Relaxed structures: Mg3Y4Ag

In Mg3Y4Ag, a fraction x of the Mg atoms was replaced by Cd. Every composition used one cell of 16 atoms with 6 of these sites, and the atoms and the lattice relaxed.

Mg3Y4Ag (P4/mmm), relaxed in PBEsol (VASP):
{"group": "P4/mmm", "cell": {"a": 3.714, "c": 14.772}, "sites": [["Ag", "1d", 0.5, 0.5, 0.5], ["Mg", "1c", 0.5, 0.5, 0], ["Mg", "2h", 0.5, 0.5, 0.2541], ["Y", "2g", 0, 0, 0.1284], ["Y", "2g", 0, 0, 0.3845]]}

Mg5CdY8Ag2 (I4/mmm), relaxed in PBEsol (VASP):
{"group": "I4/mmm", "cell": {"a": 5.231, "c": 29.547}, "sites": [["Ag", "4e", 0, 0, 0.2499], ["Cd", "2a", 0, 0, 0], ["Mg", "2b", 0, 0, 0.5], ["Mg", "4e", 0, 0, 0.1272], ["Mg", "4e", 0, 0, 0.3733], ["Y", "8g", 0, 0.5, 0.0636], ["Y", "8g", 0, 0.5, 0.192]]}

MgCd2Y4Ag (I4mm), relaxed in PBEsol (VASP):
{"group": "I4mm", "cell": {"a": 5.167, "c": 29.729}, "sites": [["Ag", "2a", 0, 0, 0.2487], ["Ag", "2a", 0, 0, 0.7512], ["Cd", "2a", 0, 0, 0.1269], ["Cd", "2a", 0, 0, 0.3742], ["Cd", "2a", 0, 0, 0.6258], ["Cd", "2a", 0, 0, 0.9999], ["Mg", "2a", 0, 0, 0.5007], ["Mg", "2a", 0, 0, 0.8727], ["Y", "4b", 0, 0.5, 0.0649], ["Y", "4b", 0, 0.5, 0.1907], ["Y", "4b", 0, 0.5, 0.3077], ["Y", "4b", 0, 0.5, 0.4366]]}

MgCd5Y8Ag2 (I4/mmm), relaxed in PBEsol (VASP):
{"group": "I4/mmm", "cell": {"a": 5.165, "c": 29.57}, "sites": [["Ag", "4e", 0, 0, 0.2495], ["Cd", "2a", 0, 0, 0], ["Cd", "4e", 0, 0, 0.1268], ["Cd", "4e", 0, 0, 0.374], ["Mg", "2b", 0, 0, 0.5], ["Y", "8g", 0, 0.5, 0.0646], ["Y", "8g", 0, 0.5, 0.1911]]}

Cd3Y4Ag (P4/mmm), relaxed in r2SCAN (VASP):
{"group": "P4/mmm", "cell": {"a": 3.699, "c": 14.901}, "sites": [["Ag", "1d", 0.5, 0.5, 0.5], ["Cd", "1c", 0.5, 0.5, 0], ["Cd", "2h", 0.5, 0.5, 0.2527], ["Y", "2g", 0, 0, 0.1268], ["Y", "2g", 0, 0, 0.3818]]}

Cd3Y4Ag (P4/mmm), relaxed in PBEsol (VASP):
{"group": "P4/mmm", "cell": {"a": 3.653, "c": 14.71}, "sites": [["Ag", "1d", 0.5, 0.5, 0.5], ["Cd", "1c", 0.5, 0.5, 0], ["Cd", "2h", 0.5, 0.5, 0.2525], ["Y", "2g", 0, 0, 0.1268], ["Y", "2g", 0, 0, 0.3816]]}
